Relaxed structures: Nb5Mo4Cu

Films of Nb5Mo4Cu were cut with (110) or (101) faces. Each has the bulk's composition, and bare surfaces. Indices refer to the conventional cell of the ordered crystal (P4/mmm). On the cubic axes of the simpler crystal in which Cu and Mo aren't told apart, (110) is of the type {110} and (101) is of the type {510}. The in-plane lattice was held at the bulk's, and all atoms relaxed.

The (110) surface of Nb5Mo4Cu (P4/mmm), 9.1 Å film, relaxed in r2SCAN:
40
Lattice="15.6437 0 0 0 4.5737 0 0 0 19.8101" pbc="T T F"
Mo 1.569 0 6.549
Mo 4.758 0 6.545
Cu 7.822 0 6.526
Mo 10.886 0 6.545
Mo 14.075 0 6.549
Nb 6.24 2.287 6.538
Nb 9.403 2.287 6.538
Nb 0 2.287 6.564
Nb 3.187 2.287 6.564
Nb 12.456 2.287 6.564
Nb 6.327 0 8.72
Nb 9.317 0 8.72
Nb 0 0 8.763
Nb 3.196 0 8.753
Nb 12.448 0 8.753
Mo 1.601 2.287 8.752
Mo 4.828 2.287 8.757
Cu 7.822 2.287 8.807
Mo 10.815 2.287 8.757
Mo 14.043 2.287 8.752
Cu 7.822 0 11.003
Nb 0 2.287 11.048
Mo 1.601 0 11.058
Mo 4.828 0 11.053
Mo 10.815 0 11.053
Mo 14.043 0 11.058
Nb 3.196 2.287 11.057
Nb 6.327 2.287 11.09
Nb 9.317 2.287 11.09
Nb 12.448 2.287 11.057
Nb 0 0 13.246
Nb 3.187 0 13.246
Nb 12.456 0 13.246
Nb 6.24 0 13.272
Nb 9.403 0 13.272
Mo 1.569 2.287 13.261
Mo 4.758 2.287 13.265
Cu 7.822 2.287 13.284
Mo 10.886 2.287 13.265
Mo 14.075 2.287 13.261

The (110) surface of Nb5Mo4Cu (P4/mmm), 9.1 Å film, relaxed in PBEsol:
40
Lattice="15.5165 0 0 0 4.5402 0 0 0 19.8101" pbc="T T F"
Cu 7.758 0 6.519
Nb 6.212 2.27 6.548
Nb 9.304 2.27 6.548
Mo 1.563 0 6.585
Mo 4.73 0 6.573
Mo 10.786 0 6.573
Mo 13.954 0 6.585
Nb 0 2.27 6.593
Nb 3.174 2.27 6.594
Nb 12.343 2.27 6.594
Nb 6.288 0 8.73
Nb 9.228 0 8.73
Nb 0 0 8.772
Nb 3.178 0 8.765
Nb 12.338 0 8.765
Mo 1.591 2.27 8.764
Mo 4.797 2.27 8.767
Cu 7.758 2.27 8.795
Mo 10.72 2.27 8.767
Mo 13.926 2.27 8.764
Mo 1.591 0 11.046
Mo 4.797 0 11.043
Cu 7.758 0 11.015
Mo 10.72 0 11.043
Mo 13.926 0 11.046
Nb 0 2.27 11.038
Nb 3.178 2.27 11.045
Nb 12.338 2.27 11.045
Nb 6.288 2.27 11.08
Nb 9.228 2.27 11.08
Nb 0 0 13.217
Nb 3.174 0 13.216
Nb 12.343 0 13.216
Mo 1.563 2.27 13.225
Mo 4.73 2.27 13.237
Mo 10.786 2.27 13.237
Mo 13.954 2.27 13.225
Nb 6.212 0 13.262
Nb 9.304 0 13.262
Cu 7.758 2.27 13.291

The (101) surface of Nb5Mo4Cu (P4/mmm), 9.4 Å film, relaxed in r2SCAN:
30
Lattice="15.9745 0 0 0 3.2341 0 0 0 21.8386" pbc="T T F"
Nb 9.297 0 6.681
Mo 1.293 1.617 6.787
Nb 12.273 0 7.202
Mo 4.505 1.617 7.332
Nb 15.456 0 7.739
Cu 7.388 1.617 7.7
Mo 10.367 1.617 8.335
Nb 2.512 0 8.479
Nb 5.575 0 8.933
Mo 13.474 1.617 8.916
Nb 8.5 0 9.646
Mo 0.593 1.617 9.718
Nb 11.578 0 10.248
Mo 3.751 1.617 10.362
Nb 14.663 0 10.919
Cu 6.676 1.617 10.919
Mo 9.601 1.617 11.477
Nb 1.774 0 11.59
Mo 12.759 1.617 12.12
Nb 4.852 0 12.193
Nb 7.777 0 12.906
Mo 15.852 1.617 12.922
Nb 10.84 0 13.359
Mo 2.985 1.617 13.504
Nb 13.87 0 14.099
Cu 5.963 1.617 14.138
Mo 8.847 1.617 14.507
Nb 1.078 0 14.636
Mo 12.059 1.617 15.051
Nb 4.055 0 15.158

The (101) surface of Nb5Mo4Cu (P4/mmm), 9.4 Å film, relaxed in PBEsol:
30
Lattice="15.8451 0 0 0 3.2104 0 0 0 21.8386" pbc="T T F"
Nb 9.3 0 6.659
Mo 1.255 1.605 6.825
Nb 12.141 0 7.195
Mo 4.42 1.605 7.37
Cu 7.346 1.605 7.684
Nb 15.29 0 7.772
Mo 10.272 1.605 8.363
Nb 2.485 0 8.507
Nb 5.545 0 8.938
Mo 13.361 1.605 8.943
Nb 8.418 0 9.634
Mo 0.588 1.605 9.726
Nb 11.48 0 10.243
Mo 3.73 1.605 10.37
Nb 14.544 0 10.919
Cu 6.622 1.605 10.919
Mo 9.514 1.605 11.468
Nb 1.764 0 11.596
Mo 12.656 1.605 12.112
Nb 4.825 0 12.205
Nb 7.698 0 12.9
Mo 15.728 1.605 12.895
Nb 10.758 0 13.331
Mo 2.971 1.605 13.476
Nb 13.799 0 14.067
Cu 5.897 1.605 14.154
Mo 8.824 1.605 14.469
Nb 1.102 0 14.643
Mo 11.989 1.605 15.014
Nb 3.944 0 15.18
